Triclinic In2AlGa3Sb6 from first principles

This crystal was modelled from InAl2P3 (Cc) by replacing 75% of the Al by Ga in an ordered pattern, then replacing P by Sb.

Method
We optimised the atoms and lattice with plane-wave r2SCAN. We then ran the hybrid HSE06 on the result. For comparison we relaxed it with PBEsol.

Computing times, on virtual CPUs of a shared AMD EPYC server
Method | k-points | One run
r2SCAN | 5×5×4 | 2.5 min on 2 CPUs
PBEsol | 5×5×4 | 3 min on 1 CPU
r2SCAN+D3(BJ) | 5×5×4 | 2.7 min on 2 CPUs
PBE0 | 3×3×2 | 2.2 min on 2 CPUs
HSE06 | 3×3×3 | 2.9 min on 2 CPUs
One run is the wall time to compute the 12-atom cell from scratch, at fixed geometry with those k-points, plus any analysis of its bands, orbitals and charges, which differs between methods. Semilocal runs correct the energies, forces and stresses of HSE06 for a coarse k-mesh, and a single run's time leaves them out.

Spin-orbit coupling is left out of the properties listed below, though the crystal holds Sb. The HSE06 k-mesh is coarse, which can put its gap about 0.05 eV off.

Structure
The crystal is triclinic (P1). Its primitive cell in POSCAR format:
In2AlGa3Sb6
1.0
3.8433 -6.6632 -0.0019
3.8428 6.6629 -0.0019
-2.5478 0.0001 7.2475
Ga Al Sb In
3 1 6 2
Direct
0.5838 0.4167 0.9999
0.7466 0.2542 0.5001
0.2543 0.7477 0.0006
0.417 0.5831 0.5
0.6932 0.5281 0.3679
0.5286 0.6923 0.8699
0.873 0.39 0.8699
0.3898 0.8738 0.37
0.0418 0.2257 0.3875
0.2266 0.0432 0.8873
0.9146 0.0855 0.0001
0.0855 0.9146 0.4997

Properties
Band gap (eV): r2SCAN gives 0.42, HSE06 gives 0.73, PBEsol gives 0.04
Formation energy (eV/atom): r2SCAN gives −0.235, PBEsol gives −0.099
Volume per atom (Å³): r2SCAN gives 30.92, PBEsol gives 30.53
Bulk modulus (GPa): PBEsol gives 48

In r2SCAN the gap is direct; the valence edge is mainly Sb p; the conduction edge is mainly Sb s and Ga s. PBE0 typically makes a semiconductor's gap 0.5 eV too wide. The hybrid PBE0 in a DFT program disagrees on the band gap, giving 1.31 eV.

Stability
At 0 K, PBEsol finds no imaginary vibration at the zone centre.